Crystal record: CdSrOSe (P4/mmm)

CdSrOSe was modelled from BaSrOS (P4/mmm; itself made from SrO by substitution) by replacing S by Se, then replacing Ba by Cd.

Structure relaxed by PBE in the program GPAW. Also run on that structure: the hybrid HSEsol (VASP) and mBJ (VASP). Relaxed separately: the machine-learned potential MACE-MPA-0.

Computing times, on virtual CPUs of a shared server
Method | k-points | One run
PBE (GPAW) | 7×7×4 | 71 s on 2 CPUs
mBJ (VASP) | 7×7×4 | not given
HSEsol (VASP) | 4×4×3 | not given
MACE-MPA-0 | n/a | 1 s on 1 CPU
One run is the wall time to compute the 4-atom cell from scratch, at fixed geometry with those k-points, plus any analysis of its bands, orbitals and charges, which differs between methods.

The cell's proportions changed by 27% as it relaxed. A machine-learned potential finds that this structure, once disturbed, distorts and gains at least 377 meV per atom. The HSEsol k-mesh misses a band edge, which was reached by a step of 0.21 eV along the PBE bands.

data_CdSrOSe
_symmetry_space_group_name_H-M 'P4/mmm'
_symmetry_Int_Tables_number 123
_cell_length_a 4.286
_cell_length_b 4.286
_cell_length_c 5.085
_cell_angle_alpha 90
_cell_angle_beta 90
_cell_angle_gamma 90
loop_
_atom_site_label
_atom_site_fract_x
_atom_site_fract_y
_atom_site_fract_z
O1 0 0 0
Se1 0.5 0.5 0.5
Sr1 0 0 0.5
Cd1 0.5 0.5 0

Sr has 2 O at 2.54 and 4 Se at 3.03 Å.

Property | Method and value
Band gap (eV) | PBE gives 0.00, HSEsol gives 0.29, mBJ gives 0.64
Formation energy (eV/atom) | PBE gives −1.213, MACE-MPA-0 gives −1.335
Volume per atom (Å³) | PBE gives 23.35, MACE-MPA-0 gives 23.67
Bulk modulus (GPa) | PBE gives 49, MACE-MPA-0 gives 47
Harmonic-mean electron mass (m_e) | mBJ gives 0.182
Harmonic-mean hole mass (m_e) | mBJ gives 1.02
Shear modulus (GPa) | PBE gives 29, MACE-MPA-0 gives 28

It has no band gap in PBE.

At 0 K, PBE finds it unstable, with imaginary vibration at the zone centre (down to 173i cm⁻¹).